Relaxed structures: HfTi3O8

In HfTi3O8, every Hf atom was replaced by Ge or Zr. Each began in the structure of HfTi3O8, and the atoms and the lattice relaxed within its symmetry.

HfTi3O8 (P-4m2), relaxed in PBE (VASP):
{"group": "P-4m2", "cell": {"a": 3.859, "c": 9.926}, "sites": [["Hf", "1a", 0, 0, 0], ["O", "2e", 0, 0, 0.2188], ["O", "2f", 0.5, 0.5, 0.3], ["O", "2g", 0, 0.5, 0.0587], ["O", "2g", 0, 0.5, 0.4606], ["Ti", "1c", 0.5, 0.5, 0.5], ["Ti", "2g", 0, 0.5, 0.2614]]}

GeTi3O8 (P-4m2), relaxed in PBE (VASP):
{"group": "P-4m2", "cell": {"a": 3.767, "c": 9.788}, "sites": [["Ge", "1a", 0, 0, 0], ["O", "2e", 0, 0, 0.1954], ["O", "2f", 0.5, 0.5, 0.2944], ["O", "2g", 0, 0.5, 0.0425], ["O", "2g", 0, 0.5, 0.4542], ["Ti", "1c", 0.5, 0.5, 0.5], ["Ti", "2g", 0, 0.5, 0.2474]]}

ZrTi3O8 (P-4m2), relaxed in PBE (VASP):
{"group": "P-4m2", "cell": {"a": 3.861, "c": 9.993}, "sites": [["O", "2e", 0, 0, 0.2213], ["O", "2f", 0.5, 0.5, 0.3013], ["O", "2g", 0, 0.5, 0.0619], ["O", "2g", 0, 0.5, 0.4611], ["Ti", "1c", 0.5, 0.5, 0.5], ["Ti", "2g", 0, 0.5, 0.2634], ["Zr", "1a", 0, 0, 0]]}

GeTi3O8 (P-4m2), held on the lattice of HfTi3O8, relaxed in PBE (VASP):
{"group": "P-4m2", "cell": {"a": 3.859, "c": 9.926}, "sites": [["Ge", "1a", 0, 0, 0], ["O", "2e", 0, 0, 0.194], ["O", "2f", 0.5, 0.5, 0.296], ["O", "2g", 0, 0.5, 0.0452], ["O", "2g", 0, 0.5, 0.453], ["Ti", "1c", 0.5, 0.5, 0.5], ["Ti", "2g", 0, 0.5, 0.2476]]}
